Relaxed structures: Ir4ZnAlB4

Films of Ir4ZnAlB4 with (110) faces were cut to different thicknesses. Each has the bulk's composition, and bare surfaces. Indices refer to the conventional cell of the ordered crystal (C2/m). On the tetragonal axes of the simpler crystal in which Al and Zn aren't told apart, (110) is of the type {101}. The in-plane lattice was held at the bulk's, and all atoms relaxed.

The (110) surface of Ir4ZnAlB4 (C2/m), 5.7 Å film, relaxed in PBEsol:
20
Lattice="6.2453 0 0 -1.562 6.2749 0 0 0 17.9543" pbc="T T F"
Ir 3.204 5.047 6.464
Ir -0.078 5.062 6.474
B 4.689 3.76 6.956
B 1.557 3.908 6.986
Al -0.009 0.646 7.434
Zn 3.128 0.618 7.46
B 3.126 3.92 8.186
B -0.006 3.958 8.214
Ir 1.538 2.496 8.534
Ir 4.705 2.461 8.537
Ir -0.021 5.834 9.417
Ir 3.146 5.799 9.42
B 4.689 4.337 9.74
B 1.558 4.375 9.769
Al 0.009 1.374 10.521
Zn 3.117 1.401 10.494
B 3.126 4.387 10.968
B -0.005 4.535 10.999
Ir 1.479 3.248 11.49
Ir 4.762 3.233 11.48

The (110) surface of Ir4ZnAlB4 (C2/m), 8.5 Å film, relaxed in PBEsol:
30
Lattice="6.2453 0 0 -1.562 6.2749 0 0 0 20.7821" pbc="T T F"
Ir -0.107 5.088 6.537
Ir 3.237 5.082 6.538
B 4.691 3.735 6.965
B 1.558 3.936 7.039
Al 0.007 0.788 7.268
Zn 3.116 0.709 7.393
B 0.005 3.916 8.227
B 3.116 3.887 8.212
Ir 1.54 2.448 8.6
Ir 4.702 2.435 8.58
Ir -0.018 5.806 9.315
Ir 3.142 5.787 9.305
B 4.691 4.342 9.697
B 1.554 4.37 9.722
Al 0 1.347 10.391
Zn 3.123 1.347 10.391
B -0.007 4.626 11.085
B 3.129 4.598 11.06
Ir 1.542 3.181 11.477
Ir 4.702 3.162 11.467
Ir 4.705 0.245 12.182
Ir 1.543 0.258 12.202
B 1.568 5.081 12.57
B 4.679 5.052 12.555
Zn 3.129 1.985 13.389
Al -0.007 1.905 13.514
B 3.125 5.032 13.743
B -0.008 5.233 13.817
Ir 1.446 3.886 14.244
Ir 4.79 3.88 14.245

The (110) surface of Ir4ZnAlB4 (C2/m), 11.3 Å film, relaxed in PBEsol:
40
Lattice="6.2453 0 0 -1.562 6.2749 0 0 0 23.61" pbc="T T F"
Ir -0.124 5.139 6.565
Ir 3.246 5.104 6.563
B 4.696 3.757 6.962
B 1.553 3.988 7.06
Al -0.012 0.835 7.228
Zn 3.121 0.725 7.403
B 0.008 3.923 8.221
B 3.112 3.893 8.222
Ir 4.702 2.447 8.575
Ir 1.54 2.452 8.595
Ir -0.017 5.807 9.322
Ir 3.14 5.792 9.319
B 4.693 4.348 9.686
B 1.552 4.369 9.711
Al 0.003 1.35 10.346
Zn 3.121 1.36 10.36
B -0.004 4.614 11.087
B 3.127 4.6 11.08
Ir 4.698 3.15 11.468
Ir 1.547 3.163 11.478
Ir 1.547 0.217 12.142
Ir 4.698 0.204 12.132
B 1.557 5.041 12.53
B 4.688 5.028 12.523
Al -0.003 2.017 13.264
Zn 3.124 2.007 13.25
B -0.009 5.293 13.924
B 3.131 5.272 13.899
Ir 1.543 3.85 14.291
Ir 4.701 3.835 14.288
Ir 1.543 0.919 15.035
Ir 4.706 0.915 15.015
B 1.572 5.748 15.388
B 4.676 5.718 15.389
Zn 3.124 2.641 16.207
Al 0.012 2.532 16.382
B 3.13 5.654 16.55
B -0.013 5.885 16.648
Ir 1.438 4.538 17.047
Ir 4.807 4.502 17.045
